Magnetic moments of V2AgO4 (Pmma)

The starting structure is that of NaV2O4 (Pmmn), with Na replaced by Ag.

Method
VASP relaxed the atoms and the lattice in PBE+U, with PBE PAW potentials (O, V_pv, Ag), a 520 eV cutoff, Gaussian smearing of 0.05 eV, U = 3.25 eV on V d and 4×2×5 k-points along the computed cell's own vectors. r2SCAN was run once at that geometry, with no U, from the same starting spins. The spins are collinear and spin–orbit coupling is left out, so no moment has an orbital part. An atom's moment is the part within a sphere round it, so the atoms' moments needn't add up to the cell's. In a test, such moments on V to Ni lay typically 0.2 to 0.4 μB from measured ordered moments. In a test, a search of spin orders like the one below ended with antiparallel spins for three in four known antiferromagnets, and with parallel ones for seven in eight ferromagnets.

Computing times, on virtual CPUs of a shared Intel Xeon server
Method | k-points | Work | Runs | Total CPU time
PBE+U (VASP) | 4×2×5 | 1 cell of 28 atoms, relaxed | 5 | 8 h
r2SCAN (VASP) | 4×2×5 | 1 cell of 28 atoms, fixed geometry | 1 | 2.9 h
A total includes any relaxation, mostly from another method's geometry, and further runs for band edges, spin states, other properties or references, whose cells and meshes can differ.

The atoms moved far, or the cell changed much in shape, as it relaxed. So its bonds may not be those of the starting structure. The PBE+U formation energy is against the pure elements, each relaxed by the same method but with no U on V. It includes the fitted corrections of Wang et al. (2021) that the Materials Project uses: −0.687 eV for each O and −1.700 eV for each V. In a test on known compounds, such values lay typically 0.05 eV per atom from measured enthalpies, and over 0.18 in one case of ten. It doesn't show whether the crystal is stable against other compounds.

Structure
The crystal is orthorhombic (Pmma). Its 28-atom cell in extended XYZ format, in Å:
28
Lattice="6.1341 0 0 0 12.6196 0 0 0 5.204" pbc="T T T"
O 0 10.52 1.808
O 0 2.1 1.808
O 3.067 4.21 3.396
O 3.067 8.41 3.396
O 3.067 10.52 1.808
O 3.067 2.1 1.808
O 0 4.21 3.396
O 0 8.41 3.396
O 4.601 4.091 0.964
O 4.601 8.529 0.964
O 1.534 4.091 0.964
O 1.534 8.529 0.964
O 4.601 2.219 4.24
O 1.534 2.219 4.24
O 4.601 10.401 4.24
O 1.534 10.401 4.24
V 0 3.155 0
V 3.067 3.155 0
V 4.601 3.155 2.602
V 1.534 3.155 2.602
V 0 9.465 0
V 3.067 9.465 0
V 1.534 9.465 2.602
V 4.601 9.465 2.602
Ag 3.067 0 1.807
Ag 0 6.31 3.396
Ag 3.067 6.31 3.396
Ag 0 0 1.807

Spin moments in μB, in the same order of atoms:
PBE+U: 0.00 0.00 0.00 0.00 0.00 0.00 0.00 0.00 −0.04 −0.04 −0.04 −0.04 −0.04 −0.04 −0.04 −0.04 1.86 1.86 1.06 1.06 1.86 1.86 1.06 1.06 0.01 0.01 0.01 0.01
r2SCAN: 0.01 0.01 0.01 0.01 0.01 0.01 0.01 0.01 −0.04 −0.04 −0.04 −0.04 −0.04 −0.04 −0.04 −0.04 1.74 1.74 1.12 1.12 1.74 1.74 1.12 1.12 0.01 0.01 0.01 0.01

Results
Net spin moment of the 28-atom cell: PBE+U gives 12.00 μB, r2SCAN gives 12.00 μB
Formation energy: PBE+U gives −2.026 eV/atom
Volume: PBE+U gives 14.39 Å³ per atom

In PBE+U the state given has parallel spins, and a gap at the computed k-points. Its spins started with sizes of 3 μB on V. The crystal was first relaxed from a start with parallel spins, and two other patterns of signs were then tried at that geometry. The first state is the one given. The nearest other had antiparallel spins that cancel, and lay within 1 meV per atom of V of it, above or below. So small a difference leaves the true order open. The relaxation kept the symmetry of the atoms and their starting spins. Any distortions of under 0.02 Å were then averaged out. The crystal started in the space group Pmmn and ended in Pmma.